Computed properties of LuAu2AgGa2 (P-3m1)

LuAu2AgGa2 was modelled from YAu2AgGa2 (P-3m1) by replacing Y by Lu.

How was it computed?
We optimised the atoms and lattice with plane-wave r2SCAN in our DFT code, keeping the symmetry. For comparison we relaxed it with PBEsol (our DFT code).

Computing times, on virtual CPUs of a shared AMD EPYC server
Method | k-points | One run
r2SCAN (our DFT code) | 10×10×6 | 53 s on 1 CPU
PBEsol (our DFT code) | 10×10×6 | 35 s on 1 CPU
TM (VASP) | 10×10×6 | not given
r2SCAN+D3(BJ)+SOC (our DFT code) | 10×10×6 | 86 s on 2 CPUs
HSE06 (our DFT code) | 8×8×5 | 49 s on 6 CPUs
One run is the wall time to compute the 6-atom cell from scratch, at fixed geometry with those k-points, plus any analysis of its bands, orbitals and charges, which differs between methods.

The plasma energy is the unscreened one, from the bands' slopes on the Fermi surface, which was sampled on a fine grid of its own, and not on the k-mesh. It is not the plasmon's energy, which is shifted by transitions between bands. Among metals that have been measured, Drude fits to optical data mostly come within 10% of such values for simple and noble metals. They are up to about 40% lower for transition metals and their compounds, and lower still for strongly correlated ones. The mean over directions is a root mean square. Spin-orbit coupling can matter with Au: in tests on metals with 5d elements, it lowered the plasma energy by 5% typically and 17% at most. The product ρλ of resistivity and mean free path follows from the Fermi surface alone, which was sampled on a fine grid of its own, and not on the k-mesh. It assumes one mean free path λ for all electrons, and gives neither ρ nor λ by itself. The smaller it is, the less resistivity a thin film's or wire's surfaces add. As a guide to real films it is rough: among metals that have been measured, fits to resistivity against thickness match it for some, and are larger for most, at times tenfold. The mean over directions is a harmonic one. Spin-orbit coupling can matter with Au: in tests on W and Pt, it raised ρλ by 10 to 25%.

What does the calculation predict?
Property | Method and value
Formation energy (eV/atom) | r2SCAN gives −0.489, PBEsol gives −0.492
Volume per atom (Å³) | r2SCAN gives 18.41, PBEsol gives 17.92
Drude plasma energy (mean over directions), in eV | r2SCAN gives 6.50, PBEsol gives 6.34
Resistivity times mean free path, ρλ (mean over directions), in 10⁻¹⁶ Ω m² | r2SCAN gives 10.6, PBEsol gives 10.4

It has no band gap in r2SCAN. It has none in HSE06 either.

What is known of its stability?
At 0 K, PBEsol finds an imaginary vibration in a supercell of 192 atoms, which may only come from too few k-points.

Where are the atoms?
The crystal is trigonal (P-3m1). Its primitive cell in POSCAR format:
LuAu2AgGa2
1.0
4.4751 0 0
-2.2376 3.8756 0
0 0 6.3675
Ga Lu Ag Au
2 1 1 2
Direct
0.3333 0.6667 0.724
0.6667 0.3333 0.276
0 0 0
0 0 0.5
0.3333 0.6667 0.254
0.6667 0.3333 0.746